Relaxed structures: HfTiS2Se2

In HfTiS2Se2, every Ti atom was replaced by V, W or Pt. Each began in the structure of HfTiS2Se2, and the atoms and the lattice relaxed within its symmetry.

HfTiS2Se2 (C2/m), relaxed in r2SCAN+rVV10 (our DFT code):
{"group": "C2/m", "cell": {"a": 13.487, "b": 3.591, "c": 6.219, "beta": 117.41}, "sites": [["Hf", "2d", 0, 0.5, 0.5], ["S", "4i", 0.1168, 0, 0.794], ["Se", "4i", 0.1301, 0.5, 0.2852], ["Ti", "2a", 0, 0, 0]]}

HfTiS2Se2 (C2/m), relaxed in rVV10 (our DFT code):
{"group": "C2/m", "cell": {"a": 13.489, "b": 3.628, "c": 6.283, "beta": 117.66}, "sites": [["Hf", "2d", 0, 0.5, 0.5], ["S", "4i", 0.1184, 0, 0.7957], ["Se", "4i", 0.1329, 0.5, 0.2877], ["Ti", "2a", 0, 0, 0]]}

HfTiS2Se2 (C2/m), relaxed in optB88-vdW (CP2K):
{"group": "C2/m", "cell": {"a": 13.444, "b": 3.593, "c": 6.218, "beta": 117.19}, "sites": [["Hf", "2d", 0, 0.5, 0.5], ["S", "4i", 0.1177, 0, 0.793], ["Se", "4i", 0.1323, 0.5, 0.2869], ["Ti", "2a", 0, 0, 0]]}

HfWS2Se2 (C2/m), unstable to distortion according to a learned potential, relaxed in rVV10 (our DFT code):
{"group": "C2/m", "cell": {"a": 13.605, "b": 3.523, "c": 6.095, "beta": 115.97}, "sites": [["Hf", "2d", 0, 0.5, 0.5], ["S", "4i", 0.1221, 0, 0.7963], ["Se", "4i", 0.1366, 0.5, 0.2898], ["W", "2a", 0, 0, 0]]}

HfPtS2Se2 (C2/m), unstable to distortion according to a learned potential, relaxed in r2SCAN+rVV10 (our DFT code):
{"group": "C2/m", "cell": {"a": 12.842, "b": 3.662, "c": 6.089, "beta": 112.32}, "sites": [["Hf", "2d", 0, 0.5, 0.5], ["Pt", "2a", 0, 0, 0], ["S", "4i", 0.1182, 0, 0.4194], ["Se", "4i", 0.1289, 0.5, 0.9629]]}

HfPtS2Se2 (C2/m), unstable to distortion according to a learned potential, relaxed in rVV10 (our DFT code):
{"group": "C2/m", "cell": {"a": 12.8, "b": 3.723, "c": 6.191, "beta": 113.12}, "sites": [["Hf", "2d", 0, 0.5, 0.5], ["Pt", "2a", 0, 0, 0], ["S", "4i", 0.1202, 0, 0.4238], ["Se", "4i", 0.1334, 0.5, 0.9656]]}

HfPtS2Se2 (C2/m), unstable to distortion according to a learned potential, relaxed in optB88-vdW (CP2K):
{"group": "C2/m", "cell": {"a": 12.885, "b": 3.687, "c": 6.093, "beta": 113.19}, "sites": [["Hf", "2d", 0, 0.5, 0.5], ["Pt", "2a", 0, 0, 0], ["S", "4i", 0.1197, 0, 0.4282], ["Se", "4i", 0.1326, 0.5, 0.9672]]}

HfWS2Se2 (C2/m), held on the lattice of HfTiS2Se2, relaxed in r2SCAN+rVV10 (our DFT code):
{"group": "C2/m", "cell": {"a": 13.486, "b": 3.591, "c": 6.219, "beta": 117.4}, "sites": [["Hf", "2d", 0, 0.5, 0.5], ["S", "4i", 0.1187, 0, 0.7965], ["Se", "4i", 0.1326, 0.5, 0.2864], ["W", "2a", 0, 0, 0]]}

HfWS2Se2 (C2/m), held on the lattice of HfTiS2Se2, relaxed in rVV10 (our DFT code):
{"group": "C2/m", "cell": {"a": 13.49, "b": 3.628, "c": 6.283, "beta": 117.66}, "sites": [["Hf", "2d", 0, 0.5, 0.5], ["S", "4i", 0.1206, 0, 0.7978], ["Se", "4i", 0.1359, 0.5, 0.2902], ["W", "2a", 0, 0, 0]]}
